Tetragonal Co4Cr4Ge7 from first principles

The starting structure is that of Co4Ta4Si7 (I4/mmm), with Ta replaced by Cr, and Si replaced by Ge.

VASP relaxed the atoms and the lattice in PBE, with PBE PAW potentials (Cr_pv, Co, Ge_d), a 520 eV cutoff, Gaussian smearing of 0.1 eV and 6×6×6 k-points along the computed cell's own vectors. The spins are collinear and spin–orbit coupling is left out, so no moment has an orbital part. An atom's moment is the part within a sphere round it, so the atoms' moments needn't add up to the cell's. In a test, such moments on V to Ni lay typically 0.2 to 0.4 μB from measured ordered moments. In a test, a search of spin orders like the one below ended with antiparallel spins for three in four known antiferromagnets, and with parallel ones for seven in eight ferromagnets.

Computing times, on virtual CPUs of a shared Intel Xeon server
Method | k-points | Work | Runs | Total CPU time
PBE (VASP) | 6×6×6 | 1 cell of 30 atoms, relaxed | 5 | 22 h
A total includes any relaxation, mostly from another method's geometry, and further runs for band edges, spin states, other properties or references, whose cells and meshes can differ.

The PBE formation energy is against the pure elements, each relaxed by the same method, and has no fitted corrections. In a test on known compounds, such values lay typically 0.05 eV per atom from measured enthalpies, and over 0.18 in one case of ten. It doesn't show whether the crystal is stable against other compounds.

Property | Method and value
Net spin moment of the 30-atom cell | PBE gives 21.98 μB
Formation energy | PBE gives −0.038 eV/atom
Volume | PBE gives 13.57 Å³ per atom

In PBE the state given has parallel spins, and no gap or one of under 0.1 eV. Its spins started with sizes of 3 μB on Cr and 2.5 μB on Co. The crystal was first relaxed from a start with parallel spins, and two other patterns of signs were then tried at that geometry. The first state is the one given. The nearest other had antiparallel spins that don't cancel, with a net moment of 17.54 μB for this cell, and lay 30 meV per atom of Cr above it. An order that wasn't tried may lie lower. The relaxation kept the symmetry of the atoms and their starting spins. Any distortions of under 0.02 Å were then averaged out.

The crystal is tetragonal, I4/mmm (No. 139), with a = 12.701 Å, c = 5.049 Å. These and the sites are of the conventional cell, and the computed one has 30 atoms.

Element | Site | Position | Spin moment in PBE (μB)
Cr | 8h | 0.1358, 0.1358, 0 | 2.62
Cr | 8j | 0, 0.1850, 1/2 | 2.61
Co | 16k | 0.1520, 0.3480, 1/4 | 0.20
Ge | 8j | 0.0996, 1/2, 0 | −0.03
Ge | 4e | 0, 0, 0.2479 | −0.17
Ge | 8h | 0.3029, 0.3029, 0 | −0.10
Ge | 8i | 0, 0.2797, 0 | −0.08